Relaxed structures from a DFT study of N on O's site in MgO (Fm-3m)

They can include metastable forms, forms that only their symmetry keeps from distorting, and reference structures, such as a clean host or a free molecule. Many lattices were held, and may come from another functional.

A supercell with the defect (32 Mg, 1 N and 31 O atoms, charge -1), relaxed in r2SCAN:
64
Lattice="0 8.3859 0 -8.3859 0 0 0 0 8.3859" pbc="T T T"
Mg -8.382 0.004 0.004
Mg -4.197 0.004 0.004
Mg -6.29 2.096 0.045
Mg -2.096 2.096 0.001
Mg -8.382 4.189 0.004
Mg -4.197 4.189 0.004
Mg -6.289 6.289 0.001
Mg -2.096 6.289 0.003
Mg -6.289 0.045 2.096
Mg -2.096 0.001 2.097
Mg -8.341 2.096 2.096
N -6.289 2.096 2.097
Mg -4.238 2.097 2.096
O -2.096 2.096 2.096
Mg -6.289 4.148 2.097
O -4.161 4.225 2.096
Mg -2.096 4.192 2.096
O -0.032 4.225 2.096
Mg -8.385 6.289 2.096
O -6.289 6.289 2.096
Mg -4.194 6.289 2.096
O -2.096 6.289 2.096
O -4.161 8.354 2.096
O -0.032 8.354 2.096
Mg -6.29 2.097 4.148
Mg -8.382 0.004 4.189
Mg -4.197 0.004 4.189
O -4.161 2.097 4.225
Mg -2.096 2.096 4.192
O -0.032 2.096 4.225
Mg -8.382 4.189 4.189
O -6.289 4.225 4.225
Mg -4.197 4.189 4.189
O -2.096 4.199 4.199
Mg -6.289 6.289 4.192
O -4.187 6.289 4.199
Mg -2.096 6.289 4.19
O -0.006 6.289 4.199
O -6.289 8.354 4.225
O -2.096 8.38 4.199
Mg -6.289 0.001 6.289
Mg -2.096 0.003 6.289
Mg -8.385 2.096 6.289
O -6.289 2.096 6.289
Mg -4.194 2.096 6.289
O -2.096 2.096 6.289
Mg -6.289 4.192 6.289
O -4.187 4.199 6.289
Mg -2.096 4.19 6.289
O -0.006 4.199 6.289
Mg -8.383 6.289 6.289
O -6.289 6.289 6.289
Mg -4.196 6.289 6.289
O -2.097 6.289 6.289
O -4.187 8.38 6.289
O -0.006 8.38 6.289
O -4.161 2.096 8.354
O -0.032 2.096 8.354
O -6.289 4.225 8.354
O -2.096 4.199 8.38
O -4.187 6.289 8.38
O -0.006 6.289 8.38
O -6.289 8.354 8.354
O -2.096 8.38 8.38

A supercell with the defect (108 Mg, 1 N and 107 O atoms, charge -1), relaxed in r2SCAN:
216
Lattice="0 12.5789 0 -12.5789 0 0 0 0 12.5789" pbc="T T T"
Mg -12.573 0.006 0.006
Mg -8.392 0.006 0.006
Mg -4.193 0 0
Mg -10.483 2.096 0.047
Mg -6.293 2.096 0.001
Mg -2.093 2.096 0.001
Mg -12.573 4.187 0.006
Mg -8.392 4.187 0.006
Mg -4.193 4.193 0
Mg -10.482 6.286 0.001
Mg -6.29 6.288 0.001
Mg -2.095 6.288 0.001
Mg -8.386 8.386 0
Mg -4.193 8.386 0
Mg 0 8.386 0
Mg -10.482 10.486 0.001
Mg -6.29 10.483 0.001
Mg -2.095 10.483 0.001
Mg -10.482 0.047 2.096
Mg -6.293 0.001 2.096
Mg -2.093 0.001 2.096
Mg -12.532 2.097 2.096
N -10.482 2.096 2.096
Mg -8.433 2.097 2.096
O -6.285 2.096 2.096
Mg -4.193 2.096 2.096
O -2.1 2.096 2.096
Mg -10.482 4.146 2.097
O -8.35 4.228 2.096
Mg -6.293 4.192 2.096
O -4.193 4.195 2.097
Mg -2.093 4.192 2.096
O -0.035 4.228 2.096
Mg -12.577 6.286 2.096
O -10.482 6.293 2.097
Mg -8.387 6.286 2.096
O -6.28 6.299 2.097
Mg -4.193 6.29 2.097
O -2.106 6.299 2.097
Mg -10.482 8.386 2.096
O -8.383 8.386 2.096
Mg -6.288 8.386 2.096
O -4.193 8.386 2.096
Mg -2.097 8.386 2.096
O -0.003 8.386 2.096
Mg -12.577 10.486 2.096
O -10.482 10.478 2.096
Mg -8.387 10.486 2.096
O -6.28 10.473 2.096
Mg -4.193 10.481 2.096
O -2.106 10.473 2.096
O -8.351 12.543 2.096
O -0.035 12.543 2.096
O -4.193 12.576 2.096
Mg -10.482 2.097 4.146
Mg -12.573 0.006 4.187
Mg -8.392 0.006 4.187
Mg -4.193 0 4.193
O -8.35 2.096 4.228
Mg -6.293 2.096 4.191
O -4.193 2.096 4.195
Mg -2.093 2.096 4.192
O -0.035 2.096 4.228
Mg -12.573 4.187 4.187
O -10.482 4.228 4.228
Mg -8.392 4.187 4.187
O -6.281 4.198 4.198
Mg -4.193 4.193 4.193
O -2.104 4.198 4.198
Mg -10.482 6.286 4.191
O -8.38 6.297 4.198
Mg -6.29 6.288 4.192
O -4.193 6.292 4.196
Mg -2.095 6.288 4.192
O -0.005 6.297 4.198
O -10.482 8.386 4.195
Mg -8.386 8.386 4.193
O -6.287 8.386 4.196
Mg -4.193 8.386 4.193
O -2.099 8.386 4.196
Mg 0 8.386 4.193
Mg -10.482 10.486 4.192
O -8.381 10.474 4.198
Mg -6.29 10.483 4.192
O -4.193 10.48 4.196
Mg -2.095 10.483 4.192
O -0.005 10.474 4.198
O -10.482 12.543 4.228
O -6.281 12.573 4.198
O -2.104 12.574 4.198
Mg -10.482 0.001 6.286
Mg -6.29 0.001 6.288
Mg -2.095 0.001 6.288
Mg -12.577 2.096 6.286
O -10.482 2.097 6.293
Mg -8.387 2.096 6.286
O -6.28 2.097 6.299
Mg -4.193 2.097 6.29
O -2.106 2.096 6.299
Mg -10.482 4.192 6.286
O -8.38 4.198 6.297
Mg -6.29 4.192 6.288
O -4.193 4.196 6.292
Mg -2.095 4.192 6.288
O -0.005 4.198 6.297
O -10.482 6.299 6.299
Mg -8.387 6.288 6.288
O -6.287 6.292 6.292
Mg -4.193 6.289 6.289
O -2.099 6.292 6.292
Mg 0.001 6.288 6.288
Mg -10.482 8.386 6.29
O -8.383 8.386 6.292
Mg -6.29 8.386 6.289
O -4.193 8.386 6.291
Mg -2.096 8.386 6.289
O -0.003 8.386 6.292
O -10.482 10.473 6.299
Mg -8.387 10.483 6.288
O -6.287 10.48 6.292
Mg -4.193 10.483 6.289
O -2.099 10.48 6.292
Mg 0.001 10.483 6.288
O -8.381 12.573 6.297
O -4.193 12.576 6.292
O -0.005 12.573 6.297
Mg -8.386 0 8.386
Mg -4.193 0 8.386
Mg 0 0 8.386
Mg -10.482 2.096 8.386
O -8.383 2.096 8.386
Mg -6.288 2.097 8.386
O -4.193 2.096 8.386
Mg -2.097 2.096 8.386
O -0.002 2.096 8.386
O -10.482 4.195 8.386
Mg -8.386 4.193 8.386
O -6.287 4.196 8.386
Mg -4.193 4.193 8.386
O -2.099 4.196 8.386
Mg 0 4.193 8.386
Mg -10.482 6.29 8.386
O -8.383 6.292 8.386
Mg -6.29 6.289 8.386
O -4.193 6.291 8.386
Mg -2.096 6.289 8.386
O -0.003 6.292 8.386
O -10.482 8.386 8.386
Mg -8.386 8.386 8.386
O -6.288 8.386 8.386
Mg -4.193 8.386 8.386
O -2.098 8.386 8.386
Mg 0 8.386 8.386
Mg -10.482 10.481 8.386
O -8.383 10.48 8.386
Mg -6.29 10.483 8.386
O -4.193 10.481 8.386
Mg -2.096 10.483 8.386
O -0.003 10.479 8.386
O -10.482 12.576 8.386
O -6.287 12.576 8.386
O -2.099 12.576 8.386
Mg -10.482 0.001 10.486
Mg -6.29 0.001 10.483
Mg -2.095 0.001 10.483
Mg -12.577 2.096 10.486
O -10.482 2.096 10.478
Mg -8.387 2.097 10.486
O -6.28 2.096 10.473
Mg -4.193 2.096 10.481
O -2.106 2.096 10.473
Mg -10.482 4.192 10.486
O -8.38 4.198 10.475
Mg -6.29 4.192 10.483
O -4.193 4.196 10.48
Mg -2.096 4.192 10.483
O -0.005 4.198 10.474
O -10.482 6.299 10.473
Mg -8.387 6.288 10.483
O -6.287 6.292 10.48
Mg -4.193 6.289 10.483
O -2.099 6.292 10.48
Mg 0.001 6.288 10.483
Mg -10.482 8.386 10.481
O -8.383 8.386 10.48
Mg -6.29 8.386 10.483
O -4.193 8.386 10.481
Mg -2.096 8.386 10.483
O -0.003 8.386 10.48
O -10.482 10.473 10.473
Mg -8.387 10.483 10.483
O -6.287 10.48 10.48
Mg -4.193 10.483 10.483
O -2.099 10.48 10.48
Mg 0.001 10.483 10.483
O -8.381 12.573 10.474
O -4.193 12.576 10.48
O -0.005 12.573 10.474
O -8.35 2.097 12.543
O -0.035 2.096 12.543
O -10.482 4.228 12.543
O -10.482 12.543 12.543
O -4.193 2.096 12.576
O -6.281 4.198 12.574
O -2.104 4.198 12.574
O -8.38 6.297 12.574
O -4.193 6.292 12.576
O -0.005 6.297 12.574
O -10.482 8.386 12.576
O -6.287 8.386 12.576
O -2.099 8.386 12.576
O -8.381 10.474 12.573
O -4.193 10.479 12.576
O -0.005 10.474 12.573
O -6.281 12.573 12.574
O -2.104 12.573 12.573

A supercell with the defect (32 Mg, 1 N and 31 O atoms, charge -1), relaxed in HSE06 with r2SCAN's correction to the forces for the k-mesh:
64
Lattice="0 8.3936 0 -8.3936 0 0 0 0 8.3936" pbc="T T T"
Mg -8.39 0.004 0.004
Mg -4.2 0.004 0.004
Mg -6.295 2.098 0.047
Mg -2.098 2.098 0.001
Mg -8.39 4.193 0.004
Mg -4.2 4.193 0.004
Mg -6.295 6.295 0.001
Mg -2.098 6.295 0.003
Mg -6.295 0.046 2.098
Mg -2.098 0.001 2.098
Mg -8.347 2.098 2.098
N -6.295 2.098 2.098
Mg -4.243 2.098 2.098
O -2.098 2.098 2.098
Mg -6.295 4.15 2.098
O -4.164 4.229 2.098
Mg -2.098 4.196 2.098
O -0.032 4.229 2.098
Mg -8.392 6.295 2.098
O -6.295 6.295 2.098
Mg -4.198 6.295 2.098
O -2.098 6.295 2.098
O -4.164 8.361 2.098
O -0.032 8.361 2.098
Mg -8.39 0.004 4.193
Mg -4.201 0.004 4.193
Mg -6.295 2.098 4.15
O -4.164 2.098 4.229
Mg -2.098 2.098 4.196
O -0.032 2.098 4.229
Mg -8.39 4.193 4.193
O -6.295 4.229 4.229
Mg -4.2 4.193 4.193
O -2.098 4.203 4.203
Mg -6.295 6.295 4.196
O -4.191 6.295 4.203
Mg -2.098 6.295 4.194
O -0.006 6.295 4.203
O -6.295 8.361 4.229
O -2.098 8.387 4.203
Mg -6.295 0.001 6.295
Mg -2.098 0.003 6.295
Mg -8.392 2.098 6.295
O -6.295 2.098 6.295
Mg -4.198 2.098 6.295
O -2.098 2.098 6.295
Mg -6.295 4.196 6.295
O -4.191 4.203 6.295
Mg -2.098 4.194 6.295
O -0.006 4.203 6.295
Mg -8.391 6.295 6.295
O -6.295 6.295 6.295
Mg -4.2 6.295 6.295
O -2.098 6.295 6.295
O -4.191 8.387 6.295
O -0.006 8.387 6.295
O -4.164 2.098 8.361
O -0.032 2.098 8.361
O -6.295 4.229 8.361
O -2.098 4.203 8.387
O -4.191 6.295 8.387
O -0.006 6.295 8.387
O -6.295 8.361 8.361
O -2.098 8.387 8.387

A supercell with the defect (32 Mg, 1 N and 31 O atoms, charge -1), relaxed in PBEsol with r2SCAN's correction to the forces for the k-mesh:
64
Lattice="0 8.4158 0 -8.4158 0 0 0 0 8.4158" pbc="T T T"
Mg -8.412 0.004 0.004
Mg -4.212 0.004 0.004
Mg -6.312 2.104 0.046
Mg -2.104 2.104 0.001
Mg -8.412 4.204 0.004
Mg -4.212 4.204 0.004
Mg -6.312 6.312 0.001
Mg -2.104 6.312 0.003
Mg -6.312 0.046 2.104
Mg -2.104 0.001 2.104
Mg -8.37 2.104 2.104
N -6.312 2.104 2.104
Mg -4.253 2.104 2.104
O -2.104 2.104 2.104
Mg -6.312 4.162 2.104
O -4.176 4.24 2.104
Mg -2.104 4.207 2.104
O -0.032 4.24 2.104
Mg -8.415 6.312 2.104
O -6.312 6.312 2.104
Mg -4.209 6.312 2.104
O -2.104 6.312 2.104
O -4.175 8.383 2.104
O -0.032 8.383 2.104
Mg -8.412 0.004 4.204
Mg -4.212 0.004 4.204
Mg -6.312 2.104 4.162
O -4.175 2.104 4.24
Mg -2.104 2.104 4.207
O -0.032 2.104 4.24
Mg -8.412 4.204 4.204
O -6.312 4.24 4.24
Mg -4.212 4.204 4.204
O -2.104 4.214 4.214
Mg -6.312 6.312 4.207
O -4.202 6.312 4.214
Mg -2.104 6.312 4.205
O -0.006 6.312 4.214
O -6.312 8.383 4.24
O -2.104 8.41 4.214
Mg -6.312 0.001 6.312
Mg -2.104 0.003 6.312
Mg -8.415 2.104 6.312
O -6.312 2.104 6.312
Mg -4.209 2.104 6.312
O -2.104 2.104 6.312
Mg -6.312 4.207 6.312
O -4.202 4.214 6.312
Mg -2.104 4.205 6.312
O -0.006 4.214 6.312
Mg -8.413 6.312 6.312
O -6.312 6.312 6.312
Mg -4.211 6.312 6.312
O -2.104 6.312 6.312
O -4.202 8.41 6.312
O -0.006 8.41 6.312
O -4.176 2.104 8.383
O -0.032 2.104 8.383
O -6.312 4.24 8.383
O -2.104 4.214 8.41
O -4.202 6.312 8.41
O -0.006 6.312 8.41
O -6.312 8.383 8.383
O -2.104 8.41 8.41
